Computed properties of Ti3MoAl8 (Imm2)

The starting structure is that of TiAl2 (I4_1/amd), with 1/4 of the Ti replaced by Mo in one ordered arrangement.

PBEsol: plane-wave DFT (VASP), gave the structure
PET-OMat-S: machine-learned potential, relaxed for itself
r2SCAN: meta-GGA DFT (VASP), at the PBEsol geometry

Computing times, on virtual CPUs of a shared server
Method | k-points | One run
PBEsol (VASP) | 9×9×9 | 4.6 min on 2 CPUs
r2SCAN (VASP) | 9×9×9 | 3.3 min on 8 CPUs
PET-OMat-S | n/a | under 1 s on 1 CPU
One run is the wall time to compute the 12-atom cell from scratch, at fixed geometry with those k-points, plus any analysis of its bands, orbitals and charges, which differs between methods.

The density of states is a broadened average over interpolated bands, and can be 20% or more from the value at the Fermi level itself. The k-mesh alone can make changes of about 3% in the density of states, so its trend here is hardly resolved.

data_Ti3MoAl8
_symmetry_space_group_name_H-M 'Imm2'
_symmetry_Int_Tables_number 44
_cell_length_a 3.909
_cell_length_b 3.915
_cell_length_c 24.087
_cell_angle_alpha 90
_cell_angle_beta 90
_cell_angle_gamma 90
loop_
_atom_site_label
_atom_site_fract_x
_atom_site_fract_y
_atom_site_fract_z
Al1 0 0 0.4127
Al2 0 0 0.2505
Al3 0 0 0.7498
Al4 0 0.5 0.3378
Al5 0 0.5 0.1634
Al6 0 0.5 0.4989
Al7 0.5 0 0.4995
Al8 0 0 0.5856
Ti1 0.5 0 0.1718
Ti2 0.5 0 0.3279
Ti3 0 0 0.0775
Mo1 0 0 0.9246

Formation energy (eV/atom): PBEsol gives −0.367, PET-OMat-S gives −0.370
Volume per atom (Å³): PBEsol gives 15.36, PET-OMat-S gives 15.73
Bulk modulus (GPa): PET-OMat-S gives 112
Density of states within 0.4 eV of E_F (states/eV per atom): PBEsol gives 0.56, r2SCAN gives 0.51

It has no band gap in PBEsol, and the states at the Fermi level are mainly Ti d and Mo d. The force field EAM disagrees on the bulk modulus, giving 56 GPa.

At 0 K, PET-OMat-S finds it unstable, with imaginary vibration in a supercell of 48 atoms (down to 88i cm⁻¹).